Computed properties of Hf2InAlC (P4/mmm)

Hf2InAlC was derived from Sc2InAlC (P4/mmm) by replacing Sc by Hf.

How was it computed?
We optimised the atoms and lattice with plane-wave r2SCAN in our DFT code, keeping the symmetry. For comparison we relaxed it with PBEsol (our DFT code).

Computing times, on virtual CPUs of a shared AMD EPYC server
Method | k-points | One run
r2SCAN (our DFT code) | 8×8×9 | 37 s on 1 CPU
PBEsol (our DFT code) | 8×8×9 | 27 s on 1 CPU
MS2 (GPAW) | 8×8×9 | not given
rMS-RPBEl (VASP) | 8×8×9 | not given
HSE06 (our DFT code) | 7×7×7 | 28 s on 4 CPUs
One run is the wall time to compute the 5-atom cell from scratch, at fixed geometry with those k-points, plus any analysis of its bands, orbitals and charges, which differs between methods.

A machine-learned potential finds that this structure, once disturbed, distorts and gains at least 16 meV per atom. The formation energy's elemental references include diamond-cubic C. The plasma energy is the unscreened one, from the bands' slopes on the Fermi surface, which was sampled on a fine grid of its own, and not on the k-mesh. It is not the plasmon's energy, which is shifted by transitions between bands. Among metals that have been measured, Drude fits to optical data mostly come within 10% of such values for simple and noble metals. They are up to about 40% lower for transition metals and their compounds, and lower still for strongly correlated ones. The mean over directions is a root mean square. Spin-orbit coupling can matter with Hf: in tests on metals with 5d elements, it lowered the plasma energy by 5% typically and 17% at most. The product ρλ of resistivity and mean free path follows from the Fermi surface alone, which was sampled on a fine grid of its own, and not on the k-mesh. It assumes one mean free path λ for all electrons, and gives neither ρ nor λ by itself. The smaller it is, the less resistivity a thin film's or wire's surfaces add. As a guide to real films it is rough: among metals that have been measured, fits to resistivity against thickness match it for some, and are larger for most, at times tenfold. The mean over directions is a harmonic one. Spin-orbit coupling can matter with Hf: in tests on W and Pt, it raised ρλ by 10 to 25%.

Where are the atoms?
data_Hf2InAlC
_symmetry_space_group_name_H-M 'P4/mmm'
_symmetry_Int_Tables_number 123
_cell_length_a 4.561
_cell_length_b 4.561
_cell_length_c 4.05
_cell_angle_alpha 90
_cell_angle_beta 90
_cell_angle_gamma 90
loop_
_atom_site_label
_atom_site_fract_x
_atom_site_fract_y
_atom_site_fract_z
C1 0.5 0.5 0.5
Al1 0.5 0.5 0
Hf1 0 0.5 0.5
In1 0 0 0

What does the calculation predict?
Property | r2SCAN | PBEsol
Formation energy (eV/atom) | −0.350 | −0.306
Volume per atom (Å³) | 16.85 | 16.57
Drude plasma energy (mean over directions), in eV | 4.92 | 4.82
Resistivity times mean free path, ρλ (mean over directions), in 10⁻¹⁶ Ω m² | 11.8 | 11.6

It has no band gap in r2SCAN, and the states at the Fermi level are mainly Hf d. It has none in HSE06 either.

What is known of its stability?
At 0 K, PBEsol finds no imaginary vibration at the zone centre.